CdPb3Sn2Se4Te2 (C2)

CdPb3Sn2Se4Te2 was built from Pb2SnSe2Te (Immm; itself made from PbSe by substitution) by replacing 25% of the Pb by Cd in an ordered pattern.

Method
r2SCAN: meta-GGA DFT (our DFT code), gave the structure
PBEsol: plane-wave DFT (our DFT code), relaxed for itself
r2SCAN+SOC: meta-GGA DFT (our DFT code), at the r2SCAN geometry

Computing times, on virtual CPUs of a shared AMD EPYC server
Method | k-points | One run
r2SCAN (our DFT code) | 5×5×5 | 2.4 min on 2 CPUs
PBEsol (our DFT code) | 5×5×5 | 3 min on 1 CPU
r2SCAN+SOC (our DFT code) | 5×5×5 | 2.8 min on 6 CPUs
HSE06 (our DFT code) | 5×5×5 | 97 s on 12 CPUs
HSE12s (our DFT code) | 5×5×5 | 80 s on 12 CPUs
G0W0@r2SCAN (VASP) | 2×2×2 | not given
evGW0@r2SCAN (VASP) | 2×2×2 | not given
One run is the wall time to compute the 12-atom cell from scratch, at fixed geometry with those k-points, plus any analysis of its bands, orbitals and charges, which differs between methods.

Structure
Monoclinic, C2 (No. 5), with a = 7.612 Å, b = 12.986 Å, c = 7.646 Å, β = 109.7°
Se 4c (0.262, 0.1596, 0.259), 4c (0.228, 0.8296, 0.227)
Sn 2a (0, 0.9917, 0), 2b (0, 0.5108, 1/2)
Te 4c (0.237, 0.5086, 0.237)
Cd 2a (0, 0.6787, 0)
Pb 2b (0, 0.1770, 1/2), 2b (0, 0.8245, 1/2), 2a (0, 0.3219, 0)

Cd has 4 Se at 2.80 to 3.11 and 2 Te at 3.04 Å; Sn has 4 Se at 2.86 to 3.36 and 2 Te at 3.12 to 3.13 Å.

Stability
At 0 K, r2SCAN finds it unstable, with imaginary vibration at the zone centre (down to 42i cm⁻¹).

Properties
Property | Method and value
Band gap (eV) | r2SCAN gives 0.33, PBEsol gives 0.05, r2SCAN+SOC gives 0.06
Formation energy (eV/atom) | r2SCAN gives −0.506, PBEsol gives −0.419
Volume per atom (Å³) | r2SCAN gives 29.65, PBEsol gives 28.35
Harmonic-mean electron mass (m_e) | r2SCAN gives 0.227
Harmonic-mean hole mass (m_e) | r2SCAN gives 0.14

In r2SCAN the gap is indirect; the valence edge is mainly Te p and Sn s. The self-consistent evGW0@r2SCAN in the program VASP gives a band gap of 0.31 eV.